Relaxed structures: Mg2Zn3Se2Te3

In Mg2Zn3Se2Te3, every Mg atom was replaced by Be, Ca or Cd. Each began in the structure of Mg2Zn3Se2Te3, and the atoms and the lattice relaxed within its symmetry.

Mg2Zn3Se2Te3 (R3m), relaxed in PBEsol (SIESTA):
{"group": "R3m", "cell": {"a": 4.296, "c": 52.723}, "sites": [["Mg", "3a", 0, 0, 0.0959], ["Mg", "3a", 0, 0, 0.698], ["Se", "3a", 0, 0, 0.0468], ["Se", "3a", 0, 0, 0.6489], ["Te", "3a", 0, 0, 0.2524], ["Te", "3a", 0, 0, 0.4508], ["Te", "3a", 0, 0, 0.8516], ["Zn", "3a", 0, 0, 0.3028], ["Zn", "3a", 0, 0, 0.501], ["Zn", "3a", 0, 0, 0.9018]]}

Be2Zn3Se2Te3 (R3m), relaxed in r2SCAN (our DFT code):
{"group": "R3m", "cell": {"a": 4.076, "c": 49.888}, "sites": [["Be", "3a", 0, 0, 0.0926], ["Be", "3a", 0, 0, 0.7017], ["Se", "3a", 0, 0, 0.048], ["Se", "3a", 0, 0, 0.6574], ["Te", "3a", 0, 0, 0.2554], ["Te", "3a", 0, 0, 0.4422], ["Te", "3a", 0, 0, 0.8489], ["Zn", "3a", 0, 0, 0.308], ["Zn", "3a", 0, 0, 0.4946], ["Zn", "3a", 0, 0, 0.9012]]}

Ca2Zn3Se2Te3 (R3m), unstable to distortion according to a learned potential, relaxed in r2SCAN (our DFT code):
{"group": "R3m", "cell": {"a": 4.381, "c": 56.041}, "sites": [["Ca", "3a", 0, 0, 0.3063], ["Ca", "3a", 0, 0, 0.9015], ["Se", "3a", 0, 0, 0.3573], ["Se", "3a", 0, 0, 0.9521], ["Te", "3a", 0, 0, 0.1457], ["Te", "3a", 0, 0, 0.5411], ["Te", "3a", 0, 0, 0.75], ["Zn", "3a", 0, 0, 0.0986], ["Zn", "3a", 0, 0, 0.4941], ["Zn", "3a", 0, 0, 0.7031]]}

Cd2Zn3Se2Te3 (R3m), relaxed in PBE (our DFT code):
{"group": "R3m", "cell": {"a": 4.371, "c": 53.749}, "sites": [["Cd", "3a", 0, 0, 0.3027], ["Cd", "3a", 0, 0, 0.9029], ["Se", "3a", 0, 0, 0.3527], ["Se", "3a", 0, 0, 0.9524], ["Te", "3a", 0, 0, 0.1481], ["Te", "3a", 0, 0, 0.5475], ["Te", "3a", 0, 0, 0.7485], ["Zn", "3a", 0, 0, 0.0984], ["Zn", "3a", 0, 0, 0.498], ["Zn", "3a", 0, 0, 0.6988]]}

Cd2Zn3Se2Te3 (R3m), relaxed in r2SCAN (our DFT code):
{"group": "R3m", "cell": {"a": 4.322, "c": 53.252}, "sites": [["Cd", "3a", 0, 0, 0.097], ["Cd", "3a", 0, 0, 0.6971], ["Se", "3a", 0, 0, 0.0475], ["Se", "3a", 0, 0, 0.6472], ["Te", "3a", 0, 0, 0.2515], ["Te", "3a", 0, 0, 0.4527], ["Te", "3a", 0, 0, 0.852], ["Zn", "3a", 0, 0, 0.3012], ["Zn", "3a", 0, 0, 0.5022], ["Zn", "3a", 0, 0, 0.9016]]}

Cd2Zn3Se2Te3 (R3m), relaxed in PBEsol (SIESTA):
{"group": "R3m", "cell": {"a": 4.32, "c": 53.131}, "sites": [["Cd", "3a", 0, 0, 0.3027], ["Cd", "3a", 0, 0, 0.9034], ["Se", "3a", 0, 0, 0.3526], ["Se", "3a", 0, 0, 0.9528], ["Te", "3a", 0, 0, 0.1481], ["Te", "3a", 0, 0, 0.548], ["Te", "3a", 0, 0, 0.7481], ["Zn", "3a", 0, 0, 0.0982], ["Zn", "3a", 0, 0, 0.4982], ["Zn", "3a", 0, 0, 0.6979]]}

Cd2Zn3Se2Te3 (R3m), held on the lattice of Mg2Zn3Se2Te3, relaxed in PBE (our DFT code):
{"group": "R3m", "cell": {"a": 4.326, "c": 53.018}, "sites": [["Cd", "3a", 0, 0, 0.097], ["Cd", "3a", 0, 0, 0.6972], ["Se", "3a", 0, 0, 0.0474], ["Se", "3a", 0, 0, 0.6471], ["Te", "3a", 0, 0, 0.2515], ["Te", "3a", 0, 0, 0.4526], ["Te", "3a", 0, 0, 0.852], ["Zn", "3a", 0, 0, 0.3014], ["Zn", "3a", 0, 0, 0.5022], ["Zn", "3a", 0, 0, 0.9017]]}

Cd2Zn3Se2Te3 (R3m), held on the lattice of Mg2Zn3Se2Te3, relaxed in r2SCAN (our DFT code):
{"group": "R3m", "cell": {"a": 4.283, "c": 52.546}, "sites": [["Cd", "3a", 0, 0, 0.303], ["Cd", "3a", 0, 0, 0.9031], ["Se", "3a", 0, 0, 0.353], ["Se", "3a", 0, 0, 0.9527], ["Te", "3a", 0, 0, 0.148], ["Te", "3a", 0, 0, 0.5473], ["Te", "3a", 0, 0, 0.7485], ["Zn", "3a", 0, 0, 0.0982], ["Zn", "3a", 0, 0, 0.4977], ["Zn", "3a", 0, 0, 0.6986]]}
